CuSnS2 (P4mm)

CuSnS2 was built from CdSnO2 (P4mm; itself made from SnO by substitution) by replacing O by S, then replacing Cd by Cu.

We optimised the atoms and lattice with plane-wave rev-vdW-DF2 in Quantum ESPRESSO, keeping the symmetry.

Computing times, on virtual CPUs of a shared server
Method | k-points | One run
rev-vdW-DF2 (Quantum ESPRESSO) | 8×8×10 | 97 s on 8 CPUs
SCAN (VASP) | 8×8×10 | not given
One run is the wall time to compute the 4-atom cell from scratch, at fixed geometry with those k-points, plus any analysis of its bands, orbitals and charges, which differs between methods.

The density of states is a broadened average over interpolated bands, and can be 20% or more from the value at the Fermi level itself. The formation energy's elemental references include the S8 molecule. The Fermi velocity is from interpolated bands, which at times puts it 10 to 20% too low.

The crystal is tetragonal (P4mm). Its primitive cell in extended XYZ format, in Å:
4
Lattice="4.6528 0 0 0 4.6528 0 0 0 3.733" pbc="T T T"
S 2.326 0 0.347
S 0 2.326 0.347
Cu 0 0 0.495
Sn 2.326 2.326 2.545

Property | rev-vdW-DF2
Formation energy (eV/atom) | −0.282
Volume per atom (Å³) | 20.20
Density of states at E_F (states/eV per atom) | 0.36
Mean Fermi velocity (10⁵ m/s) | 5.9

It has no band gap in rev-vdW-DF2.

At 0 K, local-orbital LDA in the program CP2K finds it unstable against strain.